Relaxed structures: Cd2Zn3S2Te3

In Cd2Zn3S2Te3, one Cd atom in 6 (next to 4 Te) was replaced by Ga or In. All runs used one cell of 30 atoms, in which the atoms and the lattice relaxed.

Cd2Zn3S2Te3 (Cm), relaxed in r2SCAN+D3(BJ)-ATM:
{"group": "Cm", "cell": {"a": 7.325, "b": 4.229, "c": 17.538, "beta": 98.03}, "sites": [["Cd", "2a", 0.001, 0.5, 0.5036], ["Cd", "2a", 0.2001, 0.5, 0.1003], ["S", "2a", 0.3494, 0.5, 0.5487], ["S", "2a", 0.4525, 0, 0.3572], ["Te", "2a", 0.0576, 0, 0.1726], ["Te", "2a", 0.1468, 0.5, 0.94], ["Te", "2a", 0.2452, 0, 0.7357], ["Zn", "2a", 0.1078, 0, 0.3234], ["Zn", "2a", 0.2956, 0, 0.8865], ["Zn", "2a", 0.3939, 0.5, 0.6821]]}

Cd2Zn3S2Te3 (Cm), relaxed in HSE06:
{"group": "Cm", "cell": {"a": 7.387, "b": 4.265, "c": 17.673, "beta": 98.01}, "sites": [["Cd", "2a", 0.0011, 0.5, 0.5034], ["Cd", "2a", 0.2004, 0.5, 0.101], ["S", "2a", 0.3494, 0.5, 0.5483], ["S", "2a", 0.4525, 0, 0.3575], ["Te", "2a", 0.0572, 0, 0.1716], ["Te", "2a", 0.1469, 0.5, 0.9408], ["Te", "2a", 0.2453, 0, 0.7359], ["Zn", "2a", 0.1076, 0, 0.3227], ["Zn", "2a", 0.2957, 0, 0.8871], ["Zn", "2a", 0.394, 0.5, 0.6819]]}

Ga substituting for Cd (next to 4 Te) in Cd2Zn3S2Te3 (Cm), 1 in 6, spin-polarized, relaxed in r2SCAN:
30
Lattice="-0.0002 7.3263 0.0003 6.3447 -3.6633 0.0003 -2.1161 -1.2217 -17.5237" pbc="T T T"
Te 4.23 -2.442 -16.465
Te 2.115 1.221 -16.484
Te 0 4.884 -16.465
Zn 0.012 0.007 -15.515
Zn 4.218 0.006 -15.515
Zn 2.114 3.65 -15.515
Te -0.001 0 -12.885
Te 4.231 -0.002 -12.885
Te 2.114 3.665 -12.885
Zn 2.114 -1.221 -11.936
Zn 0 2.441 -11.936
Zn 4.228 2.441 -11.941
S 2.112 -1.222 -9.612
S -0.002 2.44 -9.612
S 4.226 2.44 -9.619
Cd 4.227 -2.446 -8.817
Cd 2.113 1.22 -8.815
Cd -0.005 4.884 -8.817
S 4.231 -2.45 -6.258
S 2.125 1.227 -6.257
S -0.007 4.89 -6.258
Zn -0.008 -0.005 -5.708
Zn 4.231 0.012 -5.707
Zn 2.126 3.658 -5.707
Te -0.068 -0.039 -3.02
Te 4.229 0.075 -3.02
Te 2.179 3.624 -3.02
Ga 4.228 2.441 -1.83
Cd 2.113 -1.222 -1.741
Cd -0.001 2.441 -1.741

Ga substituting for Cd (next to 4 Te) in Cd2Zn3S2Te3 (Cm), 1 in 6, spin-polarized, relaxed in PBEsol:
30
Lattice="-0.0001 7.2674 0.0004 6.2937 -3.6337 0.0004 -2.0994 -1.2121 -17.3595" pbc="T T T"
Te 2.099 1.212 -16.366
Te 4.195 -2.423 -16.316
Te -0.001 4.845 -16.316
Zn 0.013 0.008 -15.378
Zn 4.184 0.005 -15.377
Zn 2.096 3.621 -15.377
Te 0.004 0.002 -12.77
Te 4.196 -0.002 -12.77
Te 2.096 3.635 -12.77
Zn 2.099 -1.211 -11.819
Zn 0.001 2.423 -11.819
Zn 4.196 2.423 -11.832
S 2.093 -1.214 -9.511
S -0.005 2.419 -9.511
S 4.19 2.419 -9.526
Cd 4.191 -2.43 -8.726
Cd 2.096 1.21 -8.724
Cd -0.009 4.844 -8.726
S 4.199 -2.432 -6.188
S 2.113 1.22 -6.186
S -0.007 4.853 -6.188
Zn -0.009 -0.005 -5.662
Zn 4.2 0.017 -5.66
Zn 2.114 3.628 -5.66
Te -0.062 -0.036 -2.989
Te 4.193 0.064 -2.989
Te 2.152 3.6 -2.989
Ga 4.192 2.42 -1.807
Cd 2.094 -1.212 -1.724
Cd -0.003 2.42 -1.724

Ga substituting for Cd (next to 4 Te) in Cd2Zn3S2Te3 (Cm), 1 in 6, spin-polarized, relaxed in r2SCAN+D3(BJ)-ATM:
30
Lattice="-0.0001 7.2914 0 6.3144 -3.6458 0 -2.1049 -1.2153 -17.4492" pbc="T T T"
Te 4.21 -2.431 -16.396
Te 2.105 1.215 -16.42
Te 0 4.861 -16.396
Zn 0.013 0.007 -15.449
Zn 4.198 0.007 -15.449
Zn 2.105 3.632 -15.449
Te 0 0 -12.831
Te 4.211 -0.001 -12.832
Te 2.104 3.648 -12.832
Zn 2.105 -1.214 -11.885
Zn 0.001 2.43 -11.885
Zn 4.209 2.43 -11.891
S 2.102 -1.216 -9.57
S -0.002 2.429 -9.57
S 4.206 2.428 -9.577
Cd 4.207 -2.434 -8.778
Cd 2.104 1.215 -8.776
Cd -0.005 4.861 -8.778
S 4.212 -2.438 -6.228
S 2.115 1.221 -6.227
S -0.005 4.866 -6.228
Zn -0.005 -0.003 -5.688
Zn 4.212 0.01 -5.687
Zn 2.115 3.643 -5.687
Te -0.067 -0.039 -3.011
Te 4.209 0.075 -3.011
Te 2.169 3.607 -3.011
Ga 4.208 2.43 -1.823
Cd 2.103 -1.216 -1.731
Cd -0.001 2.429 -1.731

Ga substituting for Cd (next to 4 Te) in Cd2Zn3S2Te3 (Cm), 1 in 6, spin-polarized, relaxed in HSE06:
30
Lattice="-0.0002 7.3548 0.0007 6.3693 -3.6776 0.0007 -2.1258 -1.2273 -17.5902" pbc="T T T"
Te 4.244 -2.453 -16.546
Te 2.122 1.225 -16.544
Te -0.002 4.902 -16.546
Zn 0.006 0.003 -15.583
Zn 4.238 0.002 -15.581
Zn 2.121 3.669 -15.581
Te -0.003 -0.002 -12.939
Te 4.248 -0.004 -12.937
Te 2.121 3.681 -12.937
Zn 2.122 -1.225 -11.979
Zn 0 2.45 -11.979
Zn 4.243 2.45 -11.985
S 2.122 -1.225 -9.64
S 4.243 2.45 -9.647
S 0 2.45 -9.64
Cd 4.245 -2.456 -8.847
Cd 2.124 1.226 -8.843
Cd -0.004 4.904 -8.847
S 4.244 -2.464 -6.286
S 2.13 1.229 -6.283
S -0.012 4.908 -6.286
Zn -0.013 -0.008 -5.722
Zn 4.244 0.01 -5.724
Zn 2.13 3.671 -5.724
Te -0.071 -0.041 -3.016
Te 4.246 0.081 -3.019
Te 2.193 3.636 -3.019
Cd 2.124 -1.227 -1.763
Cd -0.001 2.452 -1.763
Ga 4.244 2.45 -1.822

In substituting for Cd (next to 4 Te) in Cd2Zn3S2Te3 (Cm), 1 in 6, spin-polarized, relaxed in r2SCAN:
30
Lattice="-0.0007 7.3496 0.002 6.3645 -3.6754 0.002 -2.1294 -1.2294 -17.6412" pbc="T T T"
Te 4.243 -2.451 -16.583
Te -0.001 4.9 -16.583
Te 2.125 1.227 -16.396
Zn -0.026 -0.015 -15.578
Zn 4.272 -0.018 -15.573
Zn 2.12 3.709 -15.573
Te -0.013 -0.007 -12.948
Te 4.252 -0.011 -12.945
Te 2.117 3.688 -12.945
Zn 2.118 -1.219 -12.001
Zn 0.003 2.444 -12.001
Zn 4.233 2.444 -12.011
S 2.115 -1.225 -9.679
S -0.003 2.444 -9.679
S 4.231 2.443 -9.692
Cd 4.236 -2.46 -8.894
Cd 2.118 1.223 -8.881
Cd -0.012 4.899 -8.894
S 4.24 -2.472 -6.337
S 2.134 1.232 -6.327
S -0.021 4.907 -6.337
Zn -0.01 -0.006 -5.787
Zn 4.24 0.002 -5.789
Zn 2.122 3.671 -5.789
Te -0.003 -0.002 -3.098
Te 4.237 -0.015 -3.103
Te 2.105 3.677 -3.103
Cd 2.115 -1.229 -1.765
Cd -0.007 2.446 -1.765
In 4.228 2.441 -1.734

In substituting for Cd (next to 4 Te) in Cd2Zn3S2Te3 (Cm), 1 in 6, spin-polarized, relaxed in PBEsol:
30
Lattice="-0.0003 7.2914 0.0014 6.3144 -3.646 0.0014 -2.1106 -1.2185 -17.4736" pbc="T T T"
Te 4.21 -2.431 -16.426
Te -0.001 4.862 -16.426
Te 2.109 1.218 -16.284
Zn -0.021 -0.012 -15.437
Zn 4.236 -0.017 -15.433
Zn 2.103 3.677 -15.433
Te -0.008 -0.004 -12.83
Te 4.218 -0.01 -12.828
Te 2.1 3.658 -12.828
Zn 2.103 -1.209 -11.882
Zn 0.004 2.426 -11.882
Zn 4.201 2.426 -11.901
S 2.097 -1.216 -9.575
S -0.004 2.424 -9.575
S 4.198 2.423 -9.597
Cd 4.202 -2.444 -8.802
Cd 2.103 1.214 -8.789
Cd -0.015 4.861 -8.802
S 4.211 -2.452 -6.265
S 2.126 1.228 -6.255
S -0.019 4.873 -6.265
Zn -0.009 -0.005 -5.742
Zn 4.212 0.01 -5.742
Zn 2.115 3.642 -5.742
Te 0.01 0.006 -3.068
Te 4.205 -0.032 -3.072
Te 2.075 3.657 -3.072
Cd 2.097 -1.217 -1.738
Cd -0.005 2.425 -1.738
In 4.196 2.422 -1.735

In substituting for Cd (next to 4 Te) in Cd2Zn3S2Te3 (Cm), 1 in 6, spin-polarized, relaxed in r2SCAN+D3(BJ)-ATM:
30
Lattice="-0.0007 7.3152 0.0019 6.3348 -3.6582 0.0019 -2.1193 -1.2236 -17.568" pbc="T T T"
Te 4.223 -2.439 -16.515
Te -0.001 4.877 -16.515
Te 2.114 1.221 -16.327
Zn -0.027 -0.016 -15.513
Zn 4.252 -0.018 -15.508
Zn 2.11 3.691 -15.508
Te -0.013 -0.007 -12.895
Te 4.233 -0.011 -12.892
Te 2.107 3.672 -12.892
Zn 2.108 -1.213 -11.95
Zn 0.004 2.432 -11.95
Zn 4.212 2.432 -11.961
S 2.105 -1.219 -9.636
S -0.003 2.432 -9.636
S 4.211 2.431 -9.65
Cd 4.216 -2.449 -8.857
Cd -0.012 4.876 -8.857
Cd 2.107 1.217 -8.842
S 4.221 -2.459 -6.307
S 2.124 1.226 -6.297
S -0.019 4.885 -6.307
Zn -0.007 -0.004 -5.767
Zn 4.221 0 -5.768
Zn 2.11 3.656 -5.768
Te -0.002 -0.001 -3.09
Te 4.218 -0.015 -3.095
Te 2.096 3.66 -3.095
Cd 2.105 -1.223 -1.755
Cd -0.006 2.434 -1.755
In 4.209 2.43 -1.725

In substituting for Cd (next to 4 Te) in Cd2Zn3S2Te3 (Cm), 1 in 6, spin-polarized, relaxed in HSE06:
30
Lattice="-0.0012 7.3892 0.0009 6.3986 -3.6956 0.0009 -2.136 -1.2332 -17.6673" pbc="T T T"
Te 4.264 -2.465 -16.609
Te -0.003 4.925 -16.609
Te 2.132 1.231 -16.495
Zn -0.024 -0.014 -15.615
Zn 4.286 -0.016 -15.613
Zn 2.129 3.72 -15.613
Te -0.006 -0.004 -12.976
Te 4.27 -0.007 -12.974
Te 2.129 3.701 -12.974
Zn 2.131 -1.23 -12.018
Zn 0 2.46 -12.018
Zn 4.261 2.46 -12.026
S 2.131 -1.23 -9.685
S 0 2.461 -9.685
S 4.261 2.46 -9.695
Cd 4.264 -2.469 -8.897
Cd 2.134 1.232 -8.89
Cd -0.006 4.927 -8.897
S 4.263 -2.481 -6.338
S 2.141 1.236 -6.332
S -0.017 4.933 -6.338
Zn -0.011 -0.006 -5.811
Zn 4.262 0.003 -5.811
Zn 2.134 3.689 -5.811
Te 0.005 0.003 -3.072
Te 4.265 -0.007 -3.073
Te 2.127 3.697 -3.073
Cd 2.133 -1.233 -1.761
Cd -0.001 2.464 -1.761
In 4.263 2.461 -1.765
